Computed properties of Ga2AlN2Sb (Imm2)

This crystal was derived from Ga2AlAs2Sb (Imm2; itself made from GaAs by substitution) by replacing As by N.

Structure relaxed by PBEsol in our DFT code. Relaxed separately: the machine-learned potential PET-MAD-S 1.6 and PBE (VASP).

Computing times, on virtual CPUs of a shared Intel Xeon (Granite Rapids) server
Method | k-points | One run
PBEsol (our DFT code) | 10×10×10 | 3.1 min on 1 CPU
PBE (VASP) | 10×10×10 | not given
HSEsol (our DFT code) | 6×6×6 | 2.9 min on 4 CPUs
PET-MAD-S 1.6 | n/a | under 1 s on 1 CPU
One run is the wall time to compute the 6-atom cell from scratch, at fixed geometry with those k-points, plus any analysis of its bands, orbitals and charges, which differs between methods.

An atom moved by 1.1 Å as the cell relaxed, so its bonds may not be those that it was built with. The cell's proportions changed by 60% as it relaxed. A machine-learned potential finds that this structure, once disturbed, distorts and gains at least 32 meV per atom. The density of states is a broadened average over interpolated bands, and can be 20% or more from the value at the Fermi level itself.

data_Ga2AlN2Sb
_symmetry_space_group_name_H-M 'Imm2'
_symmetry_Int_Tables_number 44
_cell_length_a 3.088
_cell_length_b 3.179
_cell_length_c 20.855
_cell_angle_alpha 90
_cell_angle_beta 90
_cell_angle_gamma 90
loop_
_atom_site_label
_atom_site_fract_x
_atom_site_fract_y
_atom_site_fract_z
Al1 0 0 0.613
Ga1 0 0 0.0057
Ga2 0 0 0.3926
N1 0 0.5 0.4527
N2 0 0.5 0.0631
Sb1 0.5 0 0.2229

At 0 K, PBEsol finds no imaginary vibration at the zone centre, though PET-MAD-S 1.6 finds it unstable, with imaginary vibration in a supercell of 24 atoms (down to 90i cm⁻¹).

Property | PBEsol | PET-MAD-S 1.6 | PBE
Formation energy (eV/atom) | −0.267 | −0.325 | n/a
Volume per atom (Å³) | 17.06 | 18.75 | 18.31
Bulk modulus (GPa) | n/a | 49 | n/a
Density of states at E_F (states/eV per atom) | 0.22 | n/a | 0.20
Highest phonon at Γ (cm⁻¹) | 722 | 751 | n/a

It has no band gap in PBEsol, and the states at the Fermi level are mainly Ga p and Sb p.